Crystal record: BaCo2SbAs (I4mm)

This crystal was built from BaMn2PAs (I4mm) by replacing P by Sb, then replacing Mn by Co.

Method
Our DFT code relaxed the cell in PBEsol, with our DFT code's soft PAW datasets, plane waves to 420 eV, Gaussian smearing of 0.1 eV. A copy was also relaxed with the hybrid HSE06 (our DFT code), the machine-learned potential PET-OMat-S and r2SCAN (VASP).

Computing times, on virtual CPUs of a shared AMD EPYC server
Method | k-points | One run
PBEsol (our DFT code) | 9×9×9 | 44 s on 1 CPU
r2SCAN (VASP) | 9×9×9 | not given
HSE06 (our DFT code) | 7×7×7 | 66 s on 4 CPUs
PET-OMat-S | n/a | under 1 s on 1 CPU
PBEsol+DMFT (w2dynamics) | 10×10×10 | not given
One run is the wall time to compute the 5-atom cell from scratch, at fixed geometry with those k-points, plus any analysis of its bands, orbitals and charges, which differs between methods. DMFT's k-points and times are for primitive cells, which can have fewer atoms, and one run covers its bands and all the iterations of its loop.

The properties listed below are for a state with no moment on Co. HSE06 tends to make a metal's bands too wide and its moments too large, so a GGA is often nearer to measurement. The density of states is a broadened average over interpolated bands, and can be 20% or more from the value at the Fermi level itself.

Structure
data_BaCo2SbAs
_symmetry_space_group_name_H-M 'I4mm'
_symmetry_Int_Tables_number 107
_cell_length_a 3.892
_cell_length_b 3.892
_cell_length_c 13.482
_cell_angle_alpha 90
_cell_angle_beta 90
_cell_angle_gamma 90
loop_
_atom_site_label
_atom_site_fract_x
_atom_site_fract_y
_atom_site_fract_z
Sb1 0 0 0.3595
Co1 0 0.5 0.2454
As1 0 0 0.656
Ba1 0 0 0.021

Properties
Property | PBEsol | HSE06 | PET-OMat-S | r2SCAN
Formation energy (eV/atom) | −0.516 | −0.293 | −0.478 | −0.482
Volume per atom (Å³) | 20.42 | 20.72 | 21.78 | 21.17
Bulk modulus (GPa) | 74 | 74 | 56 | n/a
Density of states at E_F (states/eV per atom) | 0.91 | 0.41 | n/a | 0.89
Shear modulus (GPa) | 37 | 48 | 30 | n/a
Debye temperature from elasticity (K) | 274 | 310 | 246 | n/a
Highest phonon at Γ (cm⁻¹) | 294 | 297 | 275 | 285

It has no band gap in PBEsol. It has none in HSE06 either. rMS-RPBEl in the program VASP has no result, as it relaxes the parent to another structure. OFR2 in the program VASP has no result, as it failed a test of convergence. Dynamical mean-field theory (PBEsol+DMFT in w2dynamics; U = 7.3 eV and J = 0.88 eV on Co d; a static U of 2 eV on As p and 2 eV on Sb p) describes the paramagnet at 600 K. Such results depend on U and J, and some true Mott insulators stay metals. The paramagnet is a Fermi liquid. It has a mass enhancement of 1.4 and no large unscreened d moment.

Stability
At 0 K, PBEsol finds no imaginary vibration at the zone centre.